Relaxed structures: Ge5Si4C

Biaxial strain was applied to Ge5Si4C in the (001) plane. Positive strain is tensile. Indices refer to the conventional cell of the ordered crystal (Imm2). On the tetragonal axes of the simpler crystal in which Si and Ge aren't told apart, (001) is of the type {001}. The atoms and the rest of the lattice relaxed, so that the only stress is the imposed one.

Ge5Si4C (Imm2), -0.5% biaxial strain in the (001) plane, relaxed in r2SCAN (VASP):
{"group": "Imm2", "cell": {"a": 3.748, "b": 3.748, "c": 26.941}, "sites": [["C", "2b", 0, 0.5, 0.4983], ["Ge", "2a", 0, 0, 0.1416], ["Ge", "2a", 0, 0, 0.7518], ["Ge", "2b", 0, 0.5, 0.0868], ["Ge", "2b", 0, 0.5, 0.3071], ["Ge", "2b", 0, 0.5, 0.6968], ["Si", "2a", 0, 0, 0.3602], ["Si", "2a", 0, 0, 0.5342], ["Si", "2a", 0, 0, 0.9621], ["Si", "2b", 0, 0.5, 0.911]]}

Ge5Si4C (Imm2), -0.5% biaxial strain in the (001) plane, relaxed in PBEsol (VASP):
{"group": "Imm2", "cell": {"a": 3.723, "b": 3.757, "c": 26.905}, "sites": [["C", "2b", 0, 0.5, 0.4984], ["Ge", "2a", 0, 0, 0.1406], ["Ge", "2a", 0, 0, 0.7518], ["Ge", "2b", 0, 0.5, 0.086], ["Ge", "2b", 0, 0.5, 0.3079], ["Ge", "2b", 0, 0.5, 0.6968], ["Si", "2a", 0, 0, 0.3609], ["Si", "2a", 0, 0, 0.5323], ["Si", "2a", 0, 0, 0.9631], ["Si", "2b", 0, 0.5, 0.9122]]}

Ge5Si4C (Imm2), +0.5% biaxial strain in the (001) plane, relaxed in r2SCAN (VASP):
{"group": "Imm2", "cell": {"a": 3.785, "b": 3.786, "c": 26.75}, "sites": [["C", "2a", 0, 0, 0.4983], ["Ge", "2a", 0, 0, 0.0868], ["Ge", "2a", 0, 0, 0.3072], ["Ge", "2a", 0, 0, 0.6968], ["Ge", "2b", 0, 0.5, 0.1416], ["Ge", "2b", 0, 0.5, 0.7518], ["Si", "2a", 0, 0, 0.9111], ["Si", "2b", 0, 0.5, 0.3602], ["Si", "2b", 0, 0.5, 0.5342], ["Si", "2b", 0, 0.5, 0.962]]}

Ge5Si4C (Imm2), +0.5% biaxial strain in the (001) plane, relaxed in PBEsol (VASP):
{"group": "Imm2", "cell": {"a": 3.761, "b": 3.795, "c": 26.68}, "sites": [["C", "2b", 0, 0.5, 0.4983], ["Ge", "2a", 0, 0, 0.1405], ["Ge", "2a", 0, 0, 0.7518], ["Ge", "2b", 0, 0.5, 0.0859], ["Ge", "2b", 0, 0.5, 0.308], ["Ge", "2b", 0, 0.5, 0.6967], ["Si", "2a", 0, 0, 0.361], ["Si", "2a", 0, 0, 0.5323], ["Si", "2a", 0, 0, 0.9631], ["Si", "2b", 0, 0.5, 0.9123]]}

Ge5Si4C (Imm2), +1% biaxial strain in the (001) plane, relaxed in r2SCAN (VASP):
{"group": "Imm2", "cell": {"a": 3.804, "b": 3.805, "c": 26.653}, "sites": [["C", "2b", 0, 0.5, 0.4983], ["Ge", "2a", 0, 0, 0.1416], ["Ge", "2a", 0, 0, 0.7518], ["Ge", "2b", 0, 0.5, 0.0867], ["Ge", "2b", 0, 0.5, 0.3072], ["Ge", "2b", 0, 0.5, 0.6968], ["Si", "2a", 0, 0, 0.3603], ["Si", "2a", 0, 0, 0.5343], ["Si", "2a", 0, 0, 0.962], ["Si", "2b", 0, 0.5, 0.9111]]}

Ge5Si4C (Imm2), +1% biaxial strain in the (001) plane, relaxed in PBEsol (VASP):
{"group": "Imm2", "cell": {"a": 3.779, "b": 3.813, "c": 26.567}, "sites": [["C", "2a", 0, 0, 0.4983], ["Ge", "2a", 0, 0, 0.0858], ["Ge", "2a", 0, 0, 0.308], ["Ge", "2a", 0, 0, 0.6967], ["Ge", "2b", 0, 0.5, 0.1405], ["Ge", "2b", 0, 0.5, 0.7518], ["Si", "2a", 0, 0, 0.9124], ["Si", "2b", 0, 0.5, 0.3611], ["Si", "2b", 0, 0.5, 0.5323], ["Si", "2b", 0, 0.5, 0.9632]]}

Ge5Si4C (Imm2), +1% biaxial strain in the (001) plane, other dimensions held, relaxed in r2SCAN (VASP):
{"group": "Imm2", "cell": {"a": 3.804, "b": 3.805, "c": 26.847}, "sites": [["C", "2b", 0, 0.5, 0.4983], ["Ge", "2a", 0, 0, 0.1416], ["Ge", "2a", 0, 0, 0.7518], ["Ge", "2b", 0, 0.5, 0.0868], ["Ge", "2b", 0, 0.5, 0.3072], ["Ge", "2b", 0, 0.5, 0.6968], ["Si", "2a", 0, 0, 0.3602], ["Si", "2a", 0, 0, 0.5344], ["Si", "2a", 0, 0, 0.9619], ["Si", "2b", 0, 0.5, 0.911]]}

Ge5Si4C (Imm2), +1% biaxial strain in the (001) plane, other dimensions held, relaxed in PBEsol (VASP):
{"group": "Imm2", "cell": {"a": 3.779, "b": 3.813, "c": 26.793}, "sites": [["C", "2b", 0, 0.5, 0.4983], ["Ge", "2a", 0, 0, 0.1406], ["Ge", "2a", 0, 0, 0.7518], ["Ge", "2b", 0, 0.5, 0.0859], ["Ge", "2b", 0, 0.5, 0.308], ["Ge", "2b", 0, 0.5, 0.6968], ["Si", "2a", 0, 0, 0.361], ["Si", "2a", 0, 0, 0.5325], ["Si", "2a", 0, 0, 0.963], ["Si", "2b", 0, 0.5, 0.9122]]}
